Relaxed structures: MoSiC2

Biaxial strain was applied to MoSiC2 in the (0001) plane. Positive strain is tensile. Indices refer to the conventional cell of the ordered crystal (P63mc). The atoms and the rest of the lattice relaxed, so that the only stress is the imposed one.

MoSiC2 (P63mc), -1% biaxial strain in the (0001) plane, relaxed in PBEsol (VASP):
{"group": "P6_3mc", "cell": {"a": 3.061, "c": 11.173}, "sites": [["C", "2a", 0, 0, 0.4843], ["C", "2b", "1/3", "2/3", 0.7593], ["Mo", "2b", "1/3", "2/3", 0.5696], ["Si", "2a", 0, 0, 0.3107]]}

MoSiC2 (P63mc), +1% biaxial strain in the (0001) plane, relaxed in PBEsol (VASP):
{"group": "P6_3mc", "cell": {"a": 3.123, "c": 11.053}, "sites": [["C", "2a", 0, 0, 0.4861], ["C", "2b", "1/3", "2/3", 0.7594], ["Mo", "2b", "1/3", "2/3", 0.5681], ["Si", "2a", 0, 0, 0.3104]]}

MoSiC2 (P63mc), +2% biaxial strain in the (0001) plane, relaxed in PBEsol (VASP):
{"group": "P6_3mc", "cell": {"a": 3.154, "c": 10.992}, "sites": [["C", "2a", 0, 0, 0.4869], ["C", "2b", "1/3", "2/3", 0.7593], ["Mo", "2b", "1/3", "2/3", 0.5674], ["Si", "2a", 0, 0, 0.3104]]}

MoSiC2 (P63mc), +2% biaxial strain in the (0001) plane, other dimensions held, relaxed in PBEsol (VASP):
{"group": "P6_3mc", "cell": {"a": 3.154, "c": 11.109}, "sites": [["C", "2a", 0, 0, 0.4868], ["C", "2b", "1/3", "2/3", 0.7591], ["Mo", "2b", "1/3", "2/3", 0.5676], ["Si", "2a", 0, 0, 0.3105]]}
